Relaxed structures: Sr2AlNbO6

In Sr2AlNbO6, every Al atom was replaced by Ti or Ga. Each began in the structure of Sr2AlNbO6, and the atoms and the lattice relaxed within its symmetry.

Sr2AlNbO6 (I4/m), relaxed in LDA (Quantum ESPRESSO):
{"group": "I4/m", "cell": {"a": 5.434, "c": 7.715}, "sites": [["Al", "2a", 0, 0, 0], ["Nb", "2b", 0, 0, 0.5], ["O", "4e", 0, 0, 0.2452], ["O", "8h", 0.2264, 0.2638, 0], ["Sr", "4d", 0, 0.5, 0.25]]}

Sr2TiNbO6 (I4/m), relaxed in PBEsol (VASP):
{"group": "I4/m", "cell": {"a": 5.579, "c": 7.943}, "sites": [["Nb", "2b", 0, 0, 0.5], ["O", "4e", 0, 0, 0.2485], ["O", "8h", 0.222, 0.275, 0], ["Sr", "4d", 0, 0.5, 0.25], ["Ti", "2a", 0, 0, 0]]}

Sr2TiNbO6 (I4/m), relaxed in LDA (Quantum ESPRESSO):
{"group": "I4/m", "cell": {"a": 5.519, "c": 7.885}, "sites": [["Nb", "2b", 0, 0, 0.5], ["O", "4e", 0, 0, 0.2481], ["O", "8h", 0.2154, 0.2806, 0], ["Sr", "4d", 0, 0.5, 0.25], ["Ti", "2a", 0, 0, 0]]}

Sr2TiNbO6 (I4/m), relaxed in MS1 (VASP):
{"group": "I4/m", "cell": {"a": 5.632, "c": 7.999}, "sites": [["Nb", "2b", 0, 0, 0.5], ["O", "4e", 0, 0, 0.2489], ["O", "8h", 0.2275, 0.2703, 0], ["Sr", "4d", 0, 0.5, 0.25], ["Ti", "2a", 0, 0, 0]]}

Sr2GaNbO6 (I4/m), relaxed in PBEsol (VASP):
{"group": "I4/m", "cell": {"a": 5.544, "c": 7.924}, "sites": [["Ga", "2a", 0, 0, 0], ["Nb", "2b", 0, 0, 0.5], ["O", "4e", 0, 0, 0.2505], ["O", "8h", 0.2168, 0.7173, 0.5], ["Sr", "4d", 0, 0.5, 0.25]]}

Sr2GaNbO6 (I4/m), relaxed in LDA (Quantum ESPRESSO):
{"group": "I4/m", "cell": {"a": 5.484, "c": 7.861}, "sites": [["Ga", "2a", 0, 0, 0], ["Nb", "2b", 0, 0, 0.5], ["O", "4e", 0, 0, 0.25], ["O", "8h", 0.2126, 0.2867, 0], ["Sr", "4d", 0, 0.5, 0.25]]}

Sr2GaNbO6 (I4/m), relaxed in SCAN (VASP):
{"group": "I4/m", "cell": {"a": 5.559, "c": 7.924}, "sites": [["Ga", "2a", 0, 0, 0], ["Nb", "2b", 0, 0, 0.5], ["O", "4e", 0, 0, 0.2503], ["O", "8h", 0.2225, 0.7227, 0.5], ["Sr", "4d", 0, 0.5, 0.25]]}

Sr2GaNbO6 (I4/m), relaxed in MS1 (VASP):
{"group": "I4/m", "cell": {"a": 5.589, "c": 7.964}, "sites": [["Ga", "2a", 0, 0, 0], ["Nb", "2b", 0, 0, 0.5], ["O", "4e", 0, 0, 0.2508], ["O", "8h", 0.2219, 0.723, 0.5], ["Sr", "4d", 0, 0.5, 0.25]]}

Sr2TiNbO6 (I4/m), held on the lattice of Sr2AlNbO6, relaxed in PBEsol (VASP):
{"group": "I4/m", "cell": {"a": 5.491, "c": 7.773}, "sites": [["Nb", "2b", 0, 0, 0.5], ["O", "4e", 0, 0, 0.2477], ["O", "8h", 0.2166, 0.2794, 0], ["Sr", "4d", 0, 0.5, 0.25], ["Ti", "2a", 0, 0, 0]]}

Sr2TiNbO6 (I4/m), held on the lattice of Sr2AlNbO6, relaxed in LDA (Quantum ESPRESSO):
{"group": "I4/m", "cell": {"a": 5.435, "c": 7.715}, "sites": [["Nb", "2b", 0, 0, 0.5], ["O", "4e", 0, 0, 0.2473], ["O", "8h", 0.2113, 0.2839, 0], ["Sr", "4d", 0, 0.5, 0.25], ["Ti", "2a", 0, 0, 0]]}

Sr2TiNbO6 (I4/m), held on the lattice of Sr2AlNbO6, relaxed in MS1 (VASP):
{"group": "I4/m", "cell": {"a": 5.527, "c": 7.815}, "sites": [["Nb", "2b", 0, 0, 0.5], ["O", "4e", 0, 0, 0.2481], ["O", "8h", 0.2206, 0.276, 0], ["Sr", "4d", 0, 0.5, 0.25], ["Ti", "2a", 0, 0, 0]]}
